Tetragonal Li2Nb2FeRuPb2 from first principles

This crystal was modelled from LiNbRuSi (F-43m) by replacing Si by Pb, then making a 1 + 1 superlattice of Ru and Fe (001) planes.

How was it computed?
The geometry is from HSE06 (VASP, 520 eV cutoff) under symmetry constraints. Values from r2SCAN (VASP) and the machine-learned potential SevenNet-0+D3(BJ) follow a separate relaxation.

Computing times, on virtual CPUs of a shared Intel Xeon server
Method | k-points | One run
HSE06 (VASP) | 4×4×3 | not given
r2SCAN (VASP) | 6×6×4 | not given
rSCAN (GPAW) | 6×6×4 | 2.7 min on 4 CPUs
LC-ωPBE (VASP) | 3×3×2 | not given
SevenNet-0+D3(BJ) | n/a | under 1 s on 1 CPU
One run is the wall time to compute the 8-atom cell from scratch, at fixed geometry with those k-points, plus any analysis of its bands, orbitals and charges, which differs between methods. Semilocal runs correct the energies, forces and stresses of HSE06 (VASP) for a coarse k-mesh, and a single run's time leaves them out.

The properties listed below are for a state with no moment on Fe. Spin-orbit coupling is left out of the properties listed below, though the crystal holds Pb. The HSE06 k-mesh is coarse, which can put its gap about 0.05 eV off.

What does the calculation predict?
Property | HSE06 | r2SCAN | SevenNet-0+D3(BJ)
Band gap (eV) | 1.17 | 0.70 | n/a
Formation energy (eV/atom) | 0.070 | −0.009 | 0.028
Volume per atom (Å³) | 15.34 | 15.66 | 15.41
Bulk modulus (GPa) | n/a | n/a | 141
Harmonic-mean hole mass (m_e) | n/a | 0.96 | n/a

In HSE06 the gap is indirect; the conduction edge is mainly Nb d. LC-ωPBE typically makes a semiconductor's gap 4.5 eV too wide. The hybrid LC-ωPBE in the program VASP disagrees on the band gap, giving 5.23 eV.

What is known of its stability?
At 0 K, SevenNet-0+D3(BJ) finds no imaginary vibration in a supercell of 64 atoms. In HSE06 it is unstable against its elements.

Where are the atoms?
The crystal is tetragonal (P-4m2). Its primitive cell in POSCAR format:
Li2Nb2FeRuPb2
1.0
0 -4.4203 0
-4.4203 0 0
0 0 -6.2824
Li Pb Nb Fe Ru
2 2 2 1 1
Direct
0 0 0
0.5 0.5 0.5
0.5 0 0.7607
0 0.5 0.2393
0 0.5 0.7541
0.5 0 0.2459
0.5 0.5 0
0 0 0.5